Relaxed structures: CeAl3

The outermost plane of Ce on both faces of a (111) film of CeAl3 was replaced by Mg, Y or La. The film has 16 atoms in its cell. They relaxed, at the in-plane lattice that an earlier step gave it.

A (111) film of CeAl3, about 10 Å thick, relaxed in PBEsol:
16
Lattice="6.0782 0 0 -3.0391 5.2638 0 0 0 20.4447" pbc="T T F"
Ce 3.039 1.755 6.431
Al 0 1.609 6.644
Al -1.646 4.46 6.644
Al 1.646 4.46 6.644
Al 1.528 0.882 8.986
Al 4.55 0.882 8.986
Ce 0 3.509 8.979
Al 3.039 3.499 8.986
Ce 0 0 11.466
Al 3.039 0.01 11.459
Al 1.528 2.627 11.459
Al 4.55 2.627 11.459
Al 0 1.901 13.8
Al -1.393 4.313 13.8
Al 1.393 4.313 13.8
Ce 3.039 1.755 14.013

A (111) film of CeAl3, about 10 Å thick, with Mg for the outermost Ce, relaxed in PBEsol:
16
Lattice="6.0782 0 0 -3.0391 5.2638 0 0 0 20.5818" pbc="T T F"
Al 0 1.581 6.657
Mg 3.039 1.755 6.743
Al -1.67 4.473 6.657
Al 1.67 4.473 6.657
Ce 0 3.509 8.956
Al 1.479 0.854 9.087
Al 4.599 0.854 9.087
Al 3.039 3.556 9.087
Al -1.479 2.655 11.494
Al 1.479 2.655 11.494
Al 0 5.217 11.494
Ce 0 0 11.626
Mg 3.039 1.755 13.839
Al 0 1.928 13.925
Al -1.369 4.3 13.925
Al 1.369 4.3 13.925

A (111) film of CeAl3, about 10 Å thick, with Y for the outermost Ce, relaxed in PBEsol:
16
Lattice="6.0782 0 0 -3.0391 5.2638 0 0 0 20.5818" pbc="T T F"
Al 0 1.603 6.613
Al -1.651 4.462 6.613
Al 1.651 4.462 6.613
Y 3.039 1.755 6.666
Ce 0 3.509 8.975
Al 1.483 0.856 9.086
Al 4.595 0.856 9.086
Al 3.039 3.551 9.086
Al -1.483 2.653 11.496
Al 1.483 2.653 11.496
Al 0 5.222 11.496
Ce 0 0 11.607
Y 3.039 1.755 13.916
Al 0 1.906 13.969
Al -1.388 4.311 13.969
Al 1.388 4.311 13.969

A (111) film of CeAl3, about 10 Å thick, with La for the outermost Ce, relaxed in PBEsol:
16
Lattice="6.0782 0 0 -3.0391 5.2638 0 0 0 20.5818" pbc="T T F"
La 3.039 1.755 6.335
Al 0 1.602 6.749
Al -1.652 4.463 6.749
Al 1.652 4.463 6.749
Al 1.534 0.886 9.046
Al 4.544 0.886 9.046
Al 3.039 3.492 9.046
Ce 0 3.509 9.066
Ce 0 0 11.516
Al 3.039 0.017 11.536
Al 1.534 2.623 11.536
Al 4.544 2.623 11.536
Al 0 1.908 13.833
Al -1.387 4.31 13.833
Al 1.387 4.31 13.833
La 3.039 1.755 14.247
